Orthorhombic AgTa3O8 from first principles

This crystal was derived from NaTa3O8 (Pmmn; itself made from NaNb3O8 by substitution) by replacing Na by Ag.

The geometry is from PBEsol (VASP, 520 eV cutoff) under symmetry constraints. Single-point runs followed with the hybrid HSEsol (VASP). Values from the machine-learned potential SevenNet-l3i5 follow a separate relaxation.

Computing times, on virtual CPUs of a shared server
Method | k-points | One run
PBEsol (VASP) | 5×2×2 | 4 min on 2 CPUs
r2SCAN (VASP) | 5×2×2 | 3.7 min on 6 CPUs
HSEsol (VASP) | 3×1×1 | 5.3 min on 2 CPUs
SevenNet-l3i5 | n/a | 1.3 s on 1 CPU
One run is the wall time to compute the 24-atom cell from scratch, at fixed geometry with those k-points, plus any analysis of its bands, orbitals and charges, which differs between methods.

Property | Method and value
Band gap (eV) | PBEsol gives 1.46, HSEsol gives 2.84
Formation energy (eV/atom) | PBEsol gives −2.506, SevenNet-l3i5 gives −2.473
Volume per atom (Å³) | PBEsol gives 13.93, SevenNet-l3i5 gives 14.65
Bulk modulus (GPa) | SevenNet-l3i5 gives 68
Harmonic-mean electron mass (m_e) | PBEsol gives 1.105

In PBEsol the gap is nearly direct; the valence edge is mainly Ag d and O p; the conduction edge is mainly Ta d.

At 0 K, SevenNet-l3i5 finds no imaginary vibration in a supercell of 48 atoms.

The crystal is orthorhombic (Pmmn). Its primitive cell in fractional coordinates:
a, b, c = 3.797, 8.717, 10.099 Å; α, β, γ = 90°, 90°, 90°
O 0.5 0.6658 0.1187
O 0 0.1598 0.594
O 0.5 0.3403 0.6976
O 0 0.8402 0.594
O 0 0.5 0.5781
O 0 0.5 0.8452
O 0.5 0.6598 0.406
O 0.5 0.3342 0.1187
O 0.5 0.3402 0.406
O 0.5 0 0.1548
O 0.5 0 0.4219
O 0 0.1658 0.8813
O 0.5 0.6597 0.6976
O 0 0.8403 0.3024
O 0 0.8342 0.8813
O 0 0.1597 0.3024
Ag 0.5 0 0.9179
Ag 0 0.5 0.0821
Ta 0 0 0.4762
Ta 0.5 0.5 0.5238
Ta 0.5 0.8038 0.249
Ta 0 0.3038 0.751
Ta 0 0.6962 0.751
Ta 0.5 0.1962 0.249

Ag has 5 O at 2.39 to 2.41 Å.